Computed properties of ZrVTe3S5 (P1)

ZrVTe3S5 was derived from ZrMoTe8 (P422; itself made from NbTe4 by substitution) by replacing Mo by V, then replacing 62.5% of the Te by S in an ordered pattern.

We optimised the atoms and lattice with plane-wave PBEsol in GPAW. For comparison we relaxed it with PBE (VASP).

Computing times, on virtual CPUs of a shared server
Method | k-points | One run
PBEsol (GPAW) | 5×5×5 | 81 s on 8 CPUs
PBE (VASP) | 5×5×5 | not given
TPSS (VASP) | 5×5×5 | not given
One run is the wall time to compute the 10-atom cell from scratch, at fixed geometry with those k-points, plus any analysis of its bands, orbitals and charges, which differs between methods.

The density of states is a broadened average over interpolated bands, and can be 20% or more from the value at the Fermi level itself. The formation energy's elemental references include the S8 molecule. A review of the runs doubts the volume per atom, density of states and formation energy from PBE (VASP), as this method may have relaxed the cell to another structure than the given one.

data_ZrVTe3S5
_symmetry_space_group_name_H-M 'P1'
_symmetry_Int_Tables_number 1
_cell_length_a 5.702
_cell_length_b 5.944
_cell_length_c 6.49
_cell_angle_alpha 91.85
_cell_angle_beta 90.75
_cell_angle_gamma 91.43
loop_
_atom_site_label
_atom_site_fract_x
_atom_site_fract_y
_atom_site_fract_z
Zr1 0.9986 0.9939 0.007
V1 0.9992 0.9958 0.4947
S1 0.1521 0.7079 0.7284
S2 0.3144 0.8593 0.266
S3 0.6599 0.0781 0.2658
Te1 0.841 0.6219 0.2611
Te2 0.3545 0.172 0.7403
Te3 0.8693 0.3717 0.7374
S4 0.6861 0.8922 0.7266
S5 0.1249 0.3073 0.2727

Property | Method and value
Formation energy (eV/atom) | PBEsol gives −0.585
Volume per atom (Å³) | PBEsol gives 21.97, PBE gives 25.55
Density of states within 0.4 eV of E_F (states/eV per atom) | PBEsol gives 0.36, PBE gives 0.32

It has no band gap in PBEsol, and the states at the Fermi level are mainly V d and S p. The machine-learned potential SevenNet-l3i5 has no result, as it relaxes the crystal to another structure.